Relaxed structures: Co2Ni2Cu

The outermost plane of Co on both faces of a (001) film of Co2Ni2Cu was replaced by Ru, Ir or Pt. The film has 10 atoms in its cell. They relaxed, at the in-plane lattice that an earlier step gave it.

A (001) film of Co2Ni2Cu, about 12 Å thick (on the ordered crystal's own axes), spin-polarized, relaxed in PBEsol (GPAW):
10
Lattice="3.4702 0 0 0 2.4559 0 0 0 24.2116" pbc="T T F"
Co 0 0 6.592
Ni 1.735 1.228 7.659
Cu 0 0 9.008
Ni 1.735 1.228 10.273
Co 0 0 11.512
Co 1.735 1.228 12.699
Ni 0 0 13.939
Cu 1.735 1.228 15.204
Ni 0 0 16.552
Co 1.735 1.228 17.619

A (001) film of Co2Ni2Cu, about 12 Å thick (on the ordered crystal's own axes), with Ru for the outermost Co, spin-polarized, relaxed in PBEsol (GPAW):
10
Lattice="3.4702 0 0 0 2.4559 0 0 0 23.9678" pbc="T T F"
Ru 0 0 6.325
Ni 1.735 1.228 7.539
Cu 0 0 8.884
Ni 1.735 1.228 10.152
Co 0 0 11.392
Co 1.735 1.228 12.576
Ni 0 0 13.815
Cu 1.735 1.228 15.084
Ni 0 0 16.429
Ru 1.735 1.228 17.642

A (001) film of Co2Ni2Cu, about 12 Å thick (on the ordered crystal's own axes), with Ir for the outermost Co, spin-polarized, relaxed in PBEsol (GPAW):
10
Lattice="3.4702 0 0 0 2.4559 0 0 0 23.9678" pbc="T T F"
Ir 0 0 6.29
Ni 1.735 1.228 7.547
Cu 0 0 8.891
Ni 1.735 1.228 10.152
Co 0 0 11.394
Co 1.735 1.228 12.574
Ni 0 0 13.816
Cu 1.735 1.228 15.077
Ni 0 0 16.421
Ir 1.735 1.228 17.678

A (001) film of Co2Ni2Cu, about 12 Å thick (on the ordered crystal's own axes), with Pt for the outermost Co, spin-polarized, relaxed in PBEsol (GPAW):
10
Lattice="3.4702 0 0 0 2.4559 0 0 0 23.9678" pbc="T T F"
Pt 0 0 6.226
Ni 1.735 1.228 7.594
Cu 0 0 8.88
Ni 1.735 1.228 10.153
Co 0 0 11.39
Co 1.735 1.228 12.578
Ni 0 0 13.815
Cu 1.735 1.228 15.088
Ni 0 0 16.374
Pt 1.735 1.228 17.742
